Relaxed structures: AlAsS2Se2

In AlAsS2Se2, one As atom in 4 was replaced by Si, Ge or Sb. All runs used one cell of 24 atoms, in which the atoms and the lattice relaxed.

Si substituting for As in AlAsS2Se2 (P-4), 1 in 4, relaxed in PBE+D3(BJ) (GPAW):
24
Lattice="6.012 -6.0359 0 -6.0563 -6.082 0 -0.0222 -6.0589 -8.2963" pbc="T T T"
Se -1.804 -13.73 -7.487
Se -4.319 -10.529 -7.487
Se 1.577 -10.608 -7.349
Se -1.644 -7.569 -7.349
As -3.061 -12.129 -6.206
As 2.973 -12.106 -6.149
Al -3 -9.08 -6.055
Al 2.934 -9.096 -6.055
S 1.743 -13.559 -4.994
S -1.846 -10.712 -4.967
S 4.203 -10.654 -4.994
S 1.78 -7.465 -4.967
S 1.345 -10.261 -3.308
S -1.412 -7.916 -3.308
S 4.531 -7.885 -3.339
S 1.459 -4.21 -3.339
Al -2.976 -9.126 -2.208
Si -0.033 -9.088 -2.159
Al 2.91 -9.051 -2.208
As -0.011 -3.029 -2.138
Se -1.434 -10.405 -0.883
Se -4.517 -7.816 -0.862
Se 1.367 -7.771 -0.883
Se -1.561 -4.325 -0.862

Ge substituting for As in AlAsS2Se2 (P-4), 1 in 4, relaxed in PBE+D3(BJ) (GPAW):
24
Lattice="6.0613 -6.0308 0 -6.1655 -6.1351 0 -0.0521 -6.0829 -8.2229" pbc="T T T"
Se -1.924 -13.816 -7.429
Se -4.398 -10.568 -7.429
Se 1.58 -10.613 -7.303
Se -1.737 -7.636 -7.303
As -3.161 -12.192 -6.152
As 2.953 -12.14 -6.1
Al -3.09 -9.131 -5.975
Al 2.933 -9.118 -5.975
S 1.696 -13.58 -4.951
S 4.209 -10.7 -4.951
S -1.942 -10.777 -4.908
S 1.786 -7.472 -4.908
S 1.422 -10.306 -3.324
S -1.578 -7.943 -3.324
S 4.564 -7.899 -3.32
S 1.445 -4.215 -3.32
Al -3.1 -9.182 -2.19
Al 2.943 -9.067 -2.19
Ge -0.078 -9.124 -2.139
As -0.026 -3.041 -2.118
Se -1.575 -10.473 -0.846
Se -4.645 -7.882 -0.837
Se 1.419 -7.776 -0.846
Se -1.573 -4.336 -0.837

Sb substituting for As in AlAsS2Se2 (P-4), 1 in 4, relaxed in PBE+D3(BJ) (GPAW):
24
Lattice="6.2063 -6.0892 0 -6.2302 -6.1138 0 -0.012 -6.1015 -8.4159" pbc="T T T"
Se -1.876 -13.755 -7.569
Se -4.39 -10.663 -7.569
Se 1.75 -10.67 -7.509
Se -1.786 -7.635 -7.509
As -3.133 -12.209 -6.262
As 3.085 -12.197 -6.265
Al 3.085 -9.159 -6.176
Al -3.121 -9.146 -6.176
S 1.856 -13.646 -5.097
S 4.314 -10.747 -5.097
S -1.977 -10.75 -5.028
S 1.941 -7.555 -5.028
S 1.618 -10.374 -3.413
S 4.737 -7.978 -3.37
S -1.654 -7.931 -3.413
S 1.457 -4.213 -3.37
Al -3.183 -9.152 -2.228
Sb -0.018 -9.152 -2.156
Al 3.147 -9.152 -2.228
As -0.006 -3.051 -2.152
Se -4.713 -7.871 -0.86
Se -1.529 -4.344 -0.86
Se -1.709 -10.49 -0.83
Se 1.674 -7.814 -0.83
